Tetragonal MnP2F12 from first principles

The starting structure is that of MnAs2F12 (I-42d), with As replaced by P.

VASP relaxed the atoms and the lattice in PBE+U, with PBE PAW potentials (F, P, Mn_pv), a 520 eV cutoff, Gaussian smearing of 0.05 eV, U = 3.9 eV on Mn d and 4×4×4 k-points along the computed cell's own vectors. r2SCAN was run once at that geometry, with no U, from the same starting spins. The spins are collinear and spin–orbit coupling is left out, so no moment has an orbital part. An atom's moment is the part within a sphere round it, so the atoms' moments needn't add up to the cell's. In a test, such moments on V to Ni lay typically 0.2 to 0.4 μB from measured ordered moments. In a test, a search of spin orders like the one below ended with antiparallel spins for three in four known antiferromagnets, and with parallel ones for seven in eight ferromagnets.

Computing times, on virtual CPUs of a shared server
Method | k-points | Work | Runs | Total CPU time
PBE+U (VASP) | 4×4×4 | 1 cell of 30 atoms, relaxed | 3 | 3 h
r2SCAN (VASP) | 4×4×4 | 1 cell of 30 atoms, fixed geometry | 1 | 2.5 h
A total includes any relaxation, mostly from another method's geometry, and further runs for band edges, spin states, other properties or references, whose cells and meshes can differ.

The PBE+U formation energy is against the pure elements, each relaxed by the same method but with no U on Mn. It includes the fitted corrections of Wang et al. (2021) that the Materials Project uses: −0.462 eV for each F and −1.668 eV for each Mn. In a test on known compounds, such values lay typically 0.05 eV per atom from measured enthalpies, and over 0.18 in one case of ten. It doesn't show whether the crystal is stable against other compounds.

The crystal is tetragonal, I-42d (No. 122), with a = 7.442 Å, c = 15.076 Å. These and the sites are of the conventional cell, and the computed one has 30 atoms.

Element | Site | Position | Spin moment in PBE+U (μB) | Spin moment in r2SCAN (μB)
F | 16e | 0.0391, 0.1513, 0.2075 | 0.00 | 0.00
F | 16e | 0.0370, 0.1465, 0.3602 | 0.01 | 0.01
F | 16e | 0.4426, 0.2187, 0.0318 | 0.01 | 0.02
P | 8c | 0, 0, 0.2789 | 0.00 | 0.00
Mn | 4b | 0, 0, 1/2 | 4.71 | 4.67

Property | Method and value
Net spin moment of the 30-atom cell | PBE+U gives 10.00 μB, r2SCAN gives 10.00 μB
Formation energy | PBE+U gives −2.933 eV/atom
Volume | PBE+U gives 13.92 Å³ per atom

In PBE+U the state given has parallel spins, and a gap at the computed k-points. Its spins started with sizes of 5 μB on Mn. The crystal was first relaxed from a start with parallel spins, and one other pattern of signs was then tried at that geometry. The first state is the one given. The other had antiparallel spins that cancel, and lay within 1 meV per atom of Mn of it, above or below. So small a difference leaves the true order open. The relaxation kept the symmetry of the atoms and their starting spins. Any distortions of under 0.02 Å were then averaged out.